Relaxed structures: RhAuCu4

Biaxial strain was applied to RhAuCu4 in the (001) plane. Positive strain is tensile. Indices refer to the conventional cell of the ordered crystal (Pmmm). The atoms and the rest of the lattice relaxed, so that the only stress is the imposed one.

RhAuCu4 (Pmmm), relaxed in PBEsol (GPAW):
{"group": "Pmmm", "cell": {"a": 2.73, "b": 3.452, "c": 8.228}, "sites": [["Au", "1h", 0.5, 0.5, 0.5], ["Cu", "2q", 0, 0, 0.317], ["Cu", "2t", 0.5, 0.5, 0.1639], ["Rh", "1a", 0, 0, 0]]}

RhAuCu4 (Pmmm), -3% biaxial strain in the (001) plane, relaxed in r2SCAN (VASP):
{"group": "Pmmm", "cell": {"a": 2.68, "b": 3.289, "c": 8.721}, "sites": [["Au", "1h", 0.5, 0.5, 0.5], ["Cu", "2q", 0, 0, 0.3131], ["Cu", "2t", 0.5, 0.5, 0.1656], ["Rh", "1a", 0, 0, 0]]}

RhAuCu4 (Pmmm), -3% biaxial strain in the (001) plane, relaxed in PBEsol (GPAW):
{"group": "Pmmm", "cell": {"a": 2.649, "b": 3.349, "c": 8.607}, "sites": [["Au", "1h", 0.5, 0.5, 0.5], ["Cu", "2q", 0, 0, 0.3137], ["Cu", "2t", 0.5, 0.5, 0.1655], ["Rh", "1a", 0, 0, 0]]}

RhAuCu4 (Pmmm), -1.5% biaxial strain in the (001) plane, relaxed in r2SCAN (VASP):
{"group": "Pmmm", "cell": {"a": 2.721, "b": 3.34, "c": 8.511}, "sites": [["Au", "1h", 0.5, 0.5, 0.5], ["Cu", "2q", 0, 0, 0.3141], ["Cu", "2t", 0.5, 0.5, 0.1651], ["Rh", "1a", 0, 0, 0]]}

RhAuCu4 (Pmmm), -1.5% biaxial strain in the (001) plane, relaxed in PBEsol (GPAW):
{"group": "Pmmm", "cell": {"a": 2.689, "b": 3.401, "c": 8.405}, "sites": [["Au", "1h", 0.5, 0.5, 0.5], ["Cu", "2q", 0, 0, 0.315], ["Cu", "2t", 0.5, 0.5, 0.1648], ["Rh", "1a", 0, 0, 0]]}

RhAuCu4 (Pmmm), +1.5% biaxial strain in the (001) plane, relaxed in r2SCAN (VASP):
{"group": "Pmmm", "cell": {"a": 2.804, "b": 3.441, "c": 8.16}, "sites": [["Au", "1h", 0.5, 0.5, 0.5], ["Cu", "2q", 0, 0, 0.3181], ["Cu", "2t", 0.5, 0.5, 0.1634], ["Rh", "1a", 0, 0, 0]]}

RhAuCu4 (Pmmm), +1.5% biaxial strain in the (001) plane, relaxed in PBEsol (GPAW):
{"group": "Pmmm", "cell": {"a": 2.771, "b": 3.504, "c": 8.068}, "sites": [["Au", "1h", 0.5, 0.5, 0.5], ["Cu", "2q", 0, 0, 0.3193], ["Cu", "2t", 0.5, 0.5, 0.163], ["Rh", "1a", 0, 0, 0]]}

RhAuCu4 (Pmmm), +3% biaxial strain in the (001) plane, relaxed in r2SCAN (VASP):
{"group": "Pmmm", "cell": {"a": 2.846, "b": 3.492, "c": 8.008}, "sites": [["Au", "1h", 0.5, 0.5, 0.5], ["Cu", "2q", 0, 0, 0.3206], ["Cu", "2t", 0.5, 0.5, 0.1627], ["Rh", "1a", 0, 0, 0]]}

RhAuCu4 (Pmmm), +3% biaxial strain in the (001) plane, relaxed in PBEsol (GPAW):
{"group": "Pmmm", "cell": {"a": 2.812, "b": 3.556, "c": 7.919}, "sites": [["Au", "1h", 0.5, 0.5, 0.5], ["Cu", "2q", 0, 0, 0.3221], ["Cu", "2t", 0.5, 0.5, 0.1621], ["Rh", "1a", 0, 0, 0]]}

RhAuCu4 (Pmmm), +3% biaxial strain in the (001) plane, other dimensions held, relaxed in r2SCAN (VASP):
{"group": "Pmmm", "cell": {"a": 2.846, "b": 3.492, "c": 8.323}, "sites": [["Au", "1h", 0.5, 0.5, 0.5], ["Cu", "2q", 0, 0, 0.3169], ["Cu", "2t", 0.5, 0.5, 0.1615], ["Rh", "1a", 0, 0, 0]]}

RhAuCu4 (Pmmm), +3% biaxial strain in the (001) plane, other dimensions held, relaxed in PBEsol (GPAW):
{"group": "Pmmm", "cell": {"a": 2.812, "b": 3.556, "c": 8.227}, "sites": [["Au", "1h", 0.5, 0.5, 0.5], ["Cu", "2q", 0, 0, 0.3183], ["Cu", "2t", 0.5, 0.5, 0.1615], ["Rh", "1a", 0, 0, 0]]}
